Relaxed structures: PtN2

In PtN2, one Pt atom in 8 was replaced by Sn, Te or Bi. All runs used one cell of 24 atoms, in which the atoms and the lattice relaxed.

PtN2 (Pa-3), relaxed in vdW-DF3-opt2 (Quantum ESPRESSO):
{"group": "Pa-3", "cell": {"a": 4.83}, "sites": [["N", "8c", 0.0854, 0.0854, 0.0854], ["Pt", "4b", 0, 0, 0.5]]}

Sn substituting for Pt in PtN2 (Pa-3), 1 in 8, relaxed in r2SCAN (our DFT code):
{"group": "R-3", "cell": {"a": 6.861, "c": 16.853}, "sites": [["N", "6c", 0, 0, 0.2077], ["N", "6c", 0, 0, 0.2922], ["N", "18f", 0.049, 0.6119, 0.7378], ["N", "18f", 0.0526, 0.7785, 0.5686], ["Pt", "3b", 0, 0, 0.5], ["Pt", "9d", 0, 0.5, 0.5], ["Pt", "9e", 0, 0.5, 0], ["Sn", "3a", 0, 0, 0]]}

Sn substituting for Pt in PtN2 (Pa-3), 1 in 8, relaxed in PBEsol (our DFT code):
{"group": "R-3", "cell": {"a": 6.832, "c": 16.792}, "sites": [["N", "6c", 0, 0, 0.2076], ["N", "6c", 0, 0, 0.2922], ["N", "18f", 0.0479, 0.6118, 0.7381], ["N", "18f", 0.0523, 0.7785, 0.5686], ["Pt", "3b", 0, 0, 0.5], ["Pt", "9d", 0, 0.5, 0.5], ["Pt", "9e", 0, 0.5, 0], ["Sn", "3a", 0, 0, 0]]}

Te substituting for Pt in PtN2 (Pa-3), 1 in 8, relaxed in r2SCAN (our DFT code):
{"group": "R-3", "cell": {"a": 6.937, "c": 16.914}, "sites": [["N", "6c", 0, 0, 0.2078], ["N", "6c", 0, 0, 0.2913], ["N", "18f", 0.0393, 0.6088, 0.7398], ["N", "18f", 0.0528, 0.78, 0.5684], ["Pt", "3b", 0, 0, 0.5], ["Pt", "9d", 0, 0.5, 0.5], ["Pt", "9e", 0, 0.5, 0], ["Te", "3a", 0, 0, 0]]}

Te substituting for Pt in PtN2 (Pa-3), 1 in 8, relaxed in PBEsol (our DFT code):
{"group": "R-3", "cell": {"a": 6.903, "c": 16.842}, "sites": [["N", "6c", 0, 0, 0.2076], ["N", "6c", 0, 0, 0.2914], ["N", "18f", 0.0383, 0.6091, 0.7401], ["N", "18f", 0.0525, 0.78, 0.5683], ["Pt", "3b", 0, 0, 0.5], ["Pt", "9d", 0, 0.5, 0.5], ["Pt", "9e", 0, 0.5, 0], ["Te", "3a", 0, 0, 0]]}

Te substituting for Pt in PtN2 (Pa-3), 1 in 8, relaxed in vdW-DF3-opt2 (Quantum ESPRESSO):
{"group": "R-3", "cell": {"a": 6.953, "c": 16.966}, "sites": [["N", "6c", 0, 0, 0.2075], ["N", "6c", 0, 0, 0.2915], ["N", "18f", 0.0382, 0.6093, 0.7401], ["N", "18f", 0.052, 0.7799, 0.5682], ["Pt", "3b", 0, 0, 0.5], ["Pt", "9d", 0, 0.5, 0.5], ["Pt", "9e", 0, 0.5, 0], ["Te", "3a", 0, 0, 0]]}

Bi substituting for Pt in PtN2 (Pa-3), 1 in 8, spin-polarized, relaxed in r2SCAN (our DFT code):
{"group": "R-3", "cell": {"a": 6.944, "c": 17.022}, "sites": [["Bi", "3a", 0, 0, 0], ["N", "6c", 0, 0, 0.208], ["N", "6c", 0, 0, 0.2911], ["N", "18f", 0.0356, 0.6083, 0.7411], ["N", "18f", 0.0539, 0.7822, 0.5681], ["Pt", "3b", 0, 0, 0.5], ["Pt", "9d", 0, 0.5, 0.5], ["Pt", "9e", 0, 0.5, 0]]}

Bi substituting for Pt in PtN2 (Pa-3), 1 in 8, spin-polarized, relaxed in PBEsol (our DFT code):
{"group": "R-3", "cell": {"a": 6.91, "c": 16.948}, "sites": [["Bi", "3a", 0, 0, 0], ["N", "6c", 0, 0, 0.2079], ["N", "6c", 0, 0, 0.2912], ["N", "18f", 0.0346, 0.6085, 0.7413], ["N", "18f", 0.0534, 0.782, 0.5681], ["Pt", "3b", 0, 0, 0.5], ["Pt", "9d", 0, 0.5, 0.5], ["Pt", "9e", 0, 0.5, 0]]}
